Computed properties of LiO2I (Cmcm)

This crystal was built from KO2Cl (Cmcm) by replacing K by Li, then replacing Cl by I.

How was it computed?
VASP relaxed the cell in rev-vdW-DF2, with PBE PAW potentials (Li_sv, O, I), a 520 eV cutoff, Gaussian smearing of 0.02 eV. A copy was also relaxed with the hybrid HSE06+D3(BJ) (VASP).

Computing times, on virtual CPUs of a shared AMD EPYC server
Method | k-points | One run
rev-vdW-DF2 (VASP) | 7×7×5 | 2.7 min on 1 CPU
r2SCAN+D3(BJ) (VASP) | 7×7×5 | 3.9 min on 1 CPU
DD-RSH-CAM (VASP) | 4×4×3 | 2.5 min on 16 CPUs
HSE06+D3(BJ) (VASP) | 4×4×3 | 2.8 min on 16 CPUs
One run is the wall time to compute the 8-atom cell from scratch, at fixed geometry with those k-points, plus any analysis of its bands, orbitals and charges, which differs between methods. One run of DD-RSH-CAM (VASP) leaves out the run for its permittivity. Semilocal runs correct the energies, forces and stresses of HSE06+D3(BJ) (VASP) for a coarse k-mesh, and a single run's time leaves them out.

Spin-orbit coupling is left out of the properties listed below, though the crystal holds I. The formation energy's elemental references include the I2 molecule. HSE06+D3(BJ) (VASP): In tests on layered crystals, this functional made a layer's own lattice about 1% too small, and put the layers about 3% too close. The HSE06+D3(BJ) k-mesh is coarse, which can put its gap about 0.05 eV off.

What does the calculation predict?
Method | Band gap (eV) | Formation energy (eV/atom) | Volume per atom (Å³) | Bulk modulus (GPa)
rev-vdW-DF2 | 0.83 | −1.066 | 15.93 | 35
HSE06+D3(BJ) | 2.23 | −1.000 | 15.21 | n/a

In rev-vdW-DF2 the gap is indirect; the valence edge is mainly I p and O p; the conduction edge is mainly I p and O p. Local-orbital LDA in the program SIESTA disagrees on the band gap, giving 0.00 eV. The hybrid DD-RSH-CAM in the program VASP disagrees on the band gap, giving 2.96 eV. SCAN+rVV10 in the program VASP has no result, as its relaxation didn't settle in 14 steps.

What is known of its stability?
At 0 K, rev-vdW-DF2 finds no imaginary vibration at the zone centre, though the machine-learned potential MACE-MPA-0+D3(BJ) finds it unstable, with imaginary vibration in a supercell of 64 atoms (down to 37i cm⁻¹).

Where are the atoms?
The crystal is orthorhombic (Cmcm). Its primitive cell in extended XYZ format, in Å:
8
Lattice="2.8111 -3.6528 0 2.8111 3.6528 0 0 0 6.2066" pbc="T T T"
O 4.322 -0.18 4.655
O 1.3 0.18 1.552
O 4.322 0.18 1.552
O 1.3 -0.18 4.655
I 2.811 0.983 4.655
I 2.811 -0.983 1.552
Li 0 0 3.103
Li 0 0 0